Tetragonal InB3N4 from first principles

This crystal was derived from AlB3N4 (P-4m2; itself made from BN by substitution) by replacing Al by In.

Structure relaxed by r2SCAN in our DFT code. Also run on that structure: RPA@r2SCAN (VASP). Relaxed separately: the hybrid HSE06 (our DFT code) and PBEsol (our DFT code).

Computing times, on virtual CPUs of a shared Intel Xeon server
Method | k-points | One run
r2SCAN (our DFT code) | 15×15×5 | 57 s on 1 CPU
PBEsol (our DFT code) | 15×15×5 | 59 s on 1 CPU
mBEEF (VASP) | 15×15×5 | not given
r2SCAN+D3(BJ) (our DFT code) | 15×15×5 | 50 s on 1 CPU
DD-RSH-CAM (VASP) | 8×8×3 | not given
HSE06 (our DFT code) | 14×14×5 | 63 s on 6 CPUs
RPA@r2SCAN (VASP) | n/a | not given
One run is the wall time to compute the 8-atom cell from scratch, at fixed geometry with those k-points, plus any analysis of its bands, orbitals and charges, which differs between methods. One run of DD-RSH-CAM (VASP) leaves out the run for its permittivity. The RPA's time for a cell covers about twenty starts of its program, on the primitive cell and several k-meshes, which count as one run.

The RPA's numerical error is about 5 meV per atom in a crystal with a clear gap and 15 in one without, or at times three times that, so it doesn't resolve smaller differences.

data_InB3N4
_symmetry_space_group_name_H-M 'P-4m2'
_symmetry_Int_Tables_number 115
_cell_length_a 2.726
_cell_length_b 2.726
_cell_length_c 8.364
_cell_angle_alpha 90
_cell_angle_beta 90
_cell_angle_gamma 90
loop_
_atom_site_label
_atom_site_fract_x
_atom_site_fract_y
_atom_site_fract_z
B1 0 0 0.2114
B2 0.5 0.5 0
N1 0.5 0 0.1045
N2 0 0.5 0.3095
In1 0.5 0.5 0.5

In has 4 N at 2.10 Å; B has 4 N at 1.59 to 1.63 Å.

Property | r2SCAN | HSE06 | PBEsol | RPA@r2SCAN
Band gap (eV) | 1.86 | 2.95 | 1.50 | n/a
Formation energy (eV/atom) | −0.554 | −0.473 | −0.584 | −0.521
Volume per atom (Å³) | 7.77 | 7.68 | 7.72 | n/a
Bulk modulus (GPa) | n/a | 306 | 292 | n/a
Harmonic-mean electron mass (m_e) | 0.569 | n/a | n/a | n/a
Harmonic-mean hole mass (m_e) | n/a | 0.77 | n/a | n/a

In r2SCAN the gap is direct; the valence edge is mainly N p; the conduction edge is mainly N p, In s and N s. The tight-binding model GFN1-xTB disagrees on the band gap, giving 0.30 eV. The cohesive energies that follow leave out zero-point motion and spin-orbit coupling. Auxiliary-field quantum Monte Carlo (AFQMC, in our DFT code with VASP) gives a cohesive energy of 5.57 ± 0.08 eV/atom at the r2SCAN geometry, while PBEsol gives 6.14, r2SCAN gives 5.54, Hartree-Fock gives 3.35 and the RPA on Hartree-Fock's orbitals gives 5.15.

At 0 K, r2SCAN finds no imaginary vibration at the zone centre.